Relaxed structures: Ti2PtAl5

In Ti2PtAl5, every Pt atom was replaced by Cu, Ru or Rh. Each began in the structure of Ti2PtAl5, and the atoms and the lattice relaxed within its symmetry.

Ti2PtAl5 (Cmmm), relaxed in PBEsol (our DFT code):
{"group": "Cmmm", "cell": {"a": 7.645, "b": 7.999, "c": 3.939}, "sites": [["Al", "2c", 0, 0.5, 0.5], ["Al", "4f", 0.25, 0.25, 0.5], ["Al", "4g", 0.2278, 0, 0], ["Pt", "2d", 0, 0, 0.5], ["Ti", "4i", 0, 0.2709, 0]]}

Ti2PtAl5 (Cmmm), relaxed in optB88-vdW (VASP):
{"group": "Cmmm", "cell": {"a": 7.699, "b": 8.069, "c": 3.968}, "sites": [["Al", "2c", 0, 0.5, 0.5], ["Al", "4f", 0.25, 0.25, 0.5], ["Al", "4g", 0.2278, 0, 0], ["Pt", "2d", 0, 0, 0.5], ["Ti", "4i", 0, 0.2721, 0]]}

Ti2PtAl5 (Cmmm), relaxed in rev-vdW-DF2 (CP2K):
{"group": "Cmmm", "cell": {"a": 7.701, "b": 8.046, "c": 3.961}, "sites": [["Al", "2c", 0, 0.5, 0.5], ["Al", "4f", 0.25, 0.25, 0.5], ["Al", "4g", 0.2281, 0, 0], ["Pt", "2d", 0, 0, 0.5], ["Ti", "4i", 0, 0.271, 0]]}

Ti2CuAl5 (Cmmm), relaxed in PBEsol (our DFT code):
{"group": "Cmmm", "cell": {"a": 7.642, "b": 7.91, "c": 3.908}, "sites": [["Al", "2c", 0, 0.5, 0.5], ["Al", "4f", 0.25, 0.25, 0.5], ["Al", "4g", 0.2309, 0, 0], ["Cu", "2d", 0, 0, 0.5], ["Ti", "4i", 0, 0.2635, 0]]}

Ti2CuAl5 (Cmmm), relaxed in optB88-vdW (VASP):
{"group": "Cmmm", "cell": {"a": 7.708, "b": 7.968, "c": 3.941}, "sites": [["Al", "2c", 0, 0.5, 0.5], ["Al", "4f", 0.25, 0.25, 0.5], ["Al", "4g", 0.2315, 0, 0], ["Cu", "2d", 0, 0, 0.5], ["Ti", "4i", 0, 0.2638, 0]]}

Ti2CuAl5 (Cmmm), relaxed in rev-vdW-DF2 (CP2K):
{"group": "Cmmm", "cell": {"a": 7.709, "b": 7.961, "c": 3.94}, "sites": [["Al", "2c", 0, 0.5, 0.5], ["Al", "4f", 0.25, 0.25, 0.5], ["Al", "4g", 0.2322, 0, 0], ["Cu", "2d", 0, 0, 0.5], ["Ti", "4i", 0, 0.2633, 0]]}

Ti2RuAl5 (Cmmm), relaxed in PBEsol (our DFT code):
{"group": "Cmmm", "cell": {"a": 7.854, "b": 7.862, "c": 3.864}, "sites": [["Al", "2c", 0, 0.5, 0.5], ["Al", "4f", 0.25, 0.25, 0.5], ["Al", "4g", 0.2348, 0, 0], ["Ru", "2d", 0, 0, 0.5], ["Ti", "4i", 0, 0.2568, 0]]}

Ti2RuAl5 (Cmmm), relaxed in optB88-vdW (VASP):
{"group": "Cmmm", "cell": {"a": 7.916, "b": 7.929, "c": 3.887}, "sites": [["Al", "2c", 0, 0.5, 0.5], ["Al", "4f", 0.25, 0.25, 0.5], ["Al", "4g", 0.2346, 0, 0], ["Ru", "2d", 0, 0, 0.5], ["Ti", "4i", 0, 0.258, 0]]}

Ti2RuAl5 (Cmmm), relaxed in rev-vdW-DF2 (CP2K):
{"group": "Cmmm", "cell": {"a": 7.907, "b": 7.922, "c": 3.88}, "sites": [["Al", "2c", 0, 0.5, 0.5], ["Al", "4f", 0.25, 0.25, 0.5], ["Al", "4i", 0, 0.2356, 0], ["Ru", "2d", 0, 0, 0.5], ["Ti", "4g", 0.2432, 0.5, 0]]}

Ti2RhAl5 (Cmmm), relaxed in PBEsol (our DFT code):
{"group": "Cmmm", "cell": {"a": 7.669, "b": 7.967, "c": 3.906}, "sites": [["Al", "2c", 0, 0.5, 0.5], ["Al", "4f", 0.25, 0.25, 0.5], ["Al", "4g", 0.2262, 0, 0], ["Rh", "2d", 0, 0, 0.5], ["Ti", "4i", 0, 0.2679, 0]]}

Ti2RhAl5 (Cmmm), relaxed in optB88-vdW (VASP):
{"group": "Cmmm", "cell": {"a": 7.726, "b": 8.036, "c": 3.933}, "sites": [["Al", "2c", 0, 0.5, 0.5], ["Al", "4f", 0.25, 0.25, 0.5], ["Al", "4g", 0.2258, 0, 0], ["Rh", "2d", 0, 0, 0.5], ["Ti", "4i", 0, 0.2692, 0]]}

Ti2RhAl5 (Cmmm), relaxed in rev-vdW-DF2 (CP2K):
{"group": "Cmmm", "cell": {"a": 7.744, "b": 8.009, "c": 3.926}, "sites": [["Al", "2c", 0, 0.5, 0.5], ["Al", "4f", 0.25, 0.25, 0.5], ["Al", "4g", 0.2275, 0, 0], ["Rh", "2d", 0, 0, 0.5], ["Ti", "4i", 0, 0.2675, 0]]}
